Crystal record: DyFe4Bi12 (Immm)

The starting structure is that of LaOs4Sb12 (Im-3), with La replaced by Dy, Os replaced by Fe, and Sb replaced by Bi.

VASP relaxed the atoms and the lattice in PBE, with PBE PAW potentials (Fe_pv, Dy_3, Bi), a 520 eV cutoff, Gaussian smearing of 0.1 eV and 4×4×4 k-points along the computed cell's own vectors. The spins are collinear and spin–orbit coupling is left out, so no moment has an orbital part. An atom's moment is the part within a sphere round it, so the atoms' moments needn't add up to the cell's. In a test, such moments on V to Ni lay typically 0.2 to 0.4 μB from measured ordered moments. In a test, a search of spin orders like the one below ended with antiparallel spins for three in four known antiferromagnets, and with parallel ones for seven in eight ferromagnets.

Computing times, on virtual CPUs of a shared Intel Xeon server
Method | k-points | Work | Runs | Total CPU time
PBE (VASP) | 4×4×4 | 1 cell of 17 atoms, relaxed | 6 | 2.7 h
A total includes any relaxation, mostly from another method's geometry, and further runs for band edges, spin states, other properties or references, whose cells and meshes can differ.

The relaxed crystal lies within 0.1 Å of the higher symmetry Im-3. In a test of crystals so near a higher symmetry, about one in twenty had stopped over 1 meV per atom short of its minimum. The 4f electrons of Dy are frozen in the core, as in Dy³⁺, so no computed moment includes theirs. By Hund's rules the free ion has 10 μB, from spin and orbit together, and a crystal's field can lower that. The PBE formation energy is against the pure elements, each relaxed by the same method, and has no fitted corrections. In a test on known compounds, such values lay typically 0.05 eV per atom from measured enthalpies, and over 0.18 in one case of ten.

Property | Method and value
Net spin moment of the 17-atom cell, without the 4f electrons of Dy | PBE gives 0.00 μB
Formation energy | PBE gives 0.105 eV/atom
Volume | PBE gives 26.57 Å³ per atom

In PBE the state given has antiparallel spins that cancel, and no gap or one of under 0.1 eV. Its spins started with sizes of 3 μB on Fe. The crystal was first relaxed from a start with parallel spins, and two other patterns of signs were then tried at that geometry. The lower lay 24 meV per atom of Fe below the first state, so it was relaxed in its turn and is the one given. The first had parallel spins, with a net moment of 2.97 μB for this cell. An order that wasn't tried may lie lower. The relaxation kept the symmetry of the atoms and their starting spins. Any distortions of under 0.02 Å were then averaged out. The crystal started in the space group Im-3 and ended in Immm. That change may belong to this one state at 0 K, and need not be seen in a sample.

As the formation energy is positive, the crystal is unstable against its elements in this method.

The crystal is orthorhombic (Immm). Its 17-atom cell in POSCAR format:
DyFe4Bi12
1.0
-4.8311 4.8276 4.842
4.8311 -4.8276 4.842
4.8311 4.8276 -4.842
Fe Dy Bi
4 1 12
Direct
0 0 0.5
0.5 0.5 0.5
0 0.5 0
0.5 0 0
0 0 0
0.3255 0.1633 0.4888
0.6745 0.8367 0.5112
0.6745 0.1633 0.8379
0.3255 0.8367 0.1621
0.164 0.327 0.837
0.836 0.673 0.163
0.51 0.673 0.837
0.49 0.327 0.163
0.8369 0.5102 0.6733
0.1631 0.4898 0.3267
0.8369 0.1635 0.3267
0.1631 0.8365 0.6733

Spin moments in μB, without the 4f electrons of Dy, in the same order of atoms:
PBE: 1.42 1.42 −1.42 −1.42 0.00 −0.03 −0.03 0.03 0.03 0.00 0.00 0.00 0.00 0.00 0.00 0.00 0.00